Tetragonal Ru5Ge2Si3 from first principles

The starting structure is that of RuSi (Pm-3m), with 2/5 of the Si replaced by Ge in one ordered arrangement.

How was it computed?
r2SCAN: meta-GGA DFT (our DFT code), gave the structure
PBEsol: plane-wave DFT (our DFT code), relaxed for itself
PET-OMAD-S: machine-learned potential, relaxed for itself

Computing times, on virtual CPUs of a shared AMD EPYC server
Method | k-points | One run
r2SCAN (our DFT code) | 11×11×2 | 43 s on 1 CPU
PBEsol (our DFT code) | 11×11×2 | 27 s on 1 CPU
r2SCAN+rVV10 (our DFT code) | 11×11×2 | 24 s on 1 CPU
MVS (VASP) | 11×11×2 | not given
HSE06 (our DFT code) | 10×10×2 | 40 s on 4 CPUs
HSE12s (our DFT code) | 10×10×2 | 43 s on 4 CPUs
PET-OMAD-S | n/a | under 1 s on 1 CPU
One run is the wall time to compute the 10-atom cell from scratch, at fixed geometry with those k-points, plus any analysis of its bands, orbitals and charges, which differs between methods.

The resistivity is only the part that phonons cause in a perfect, ordered crystal, by the Boltzmann equation with harmonic phonons and no thermal expansion. In tests, half of 74 compounds measured 1.1 to 2 times r2SCAN's value, or 1.2 to 2.1 times PBEsol's, in part from their defects. A quarter measured more, carbides often several times as much, and a few about a third less than was computed. The mean over directions is the inverse of the mean conductivity, and is near a polycrystal's value.

Where are the atoms?
The crystal is tetragonal (P4/mmm). Its primitive cell in extended XYZ format, in Å:
10
Lattice="2.9473 0 0 0 2.9473 0 0 0 14.8243" pbc="T T T"
Si 1.474 1.474 0
Si 1.474 1.474 5.96
Si 1.474 1.474 8.865
Ge 1.474 1.474 11.845
Ge 1.474 1.474 2.98
Ru 0 0 10.296
Ru 0 0 13.385
Ru 0 0 1.439
Ru 0 0 4.528
Ru 0 0 7.412

What is known of its stability?
At 0 K, r2SCAN finds no imaginary vibration in a supercell of 320 atoms.

What does the calculation predict?
Method | Formation energy (eV/atom) | Volume per atom (Å³) | Resistivity from phonons at 300 K (mean over directions), in μΩ cm | Bulk modulus (GPa)
r2SCAN | −0.469 | 12.88 | 5.48 | n/a
PBEsol | −0.546 | 12.80 | 5.19 | 260
PET-OMAD-S | −0.554 | 12.77 | n/a | 237

It has no band gap in r2SCAN. It has none in HSE06 or HSE12s either.